Relaxed structures: Hg2SSe

In Hg2SSe, every Hg atom was replaced by Mg, Zn, Cd or Pb. Each began in the structure of Hg2SSe, and the atoms and the lattice relaxed within its symmetry.

Pb2SSe (P3m1), relaxed in PBE (GPAW):
{"group": "P3m1", "cell": {"a": 5.112, "c": 6.205}, "sites": [["Pb", "1a", 0, 0, 0.5556], ["Pb", "1b", "1/3", "2/3", 0.0388], ["S", "1b", "1/3", "2/3", 0.5789], ["Se", "1a", 0, 0, 0.0728]]}

Pb2SSe (P3m1), held on the lattice of Hg2SSe, relaxed in PBE (GPAW):
{"group": "P3m1", "cell": {"a": 4.338, "c": 7.1}, "sites": [["Pb", "1a", 0, 0, 0.5167], ["Pb", "1b", "1/3", "2/3", 0.9815], ["S", "1b", "1/3", "2/3", 0.609], ["Se", "1a", 0, 0, 0.1388]]}
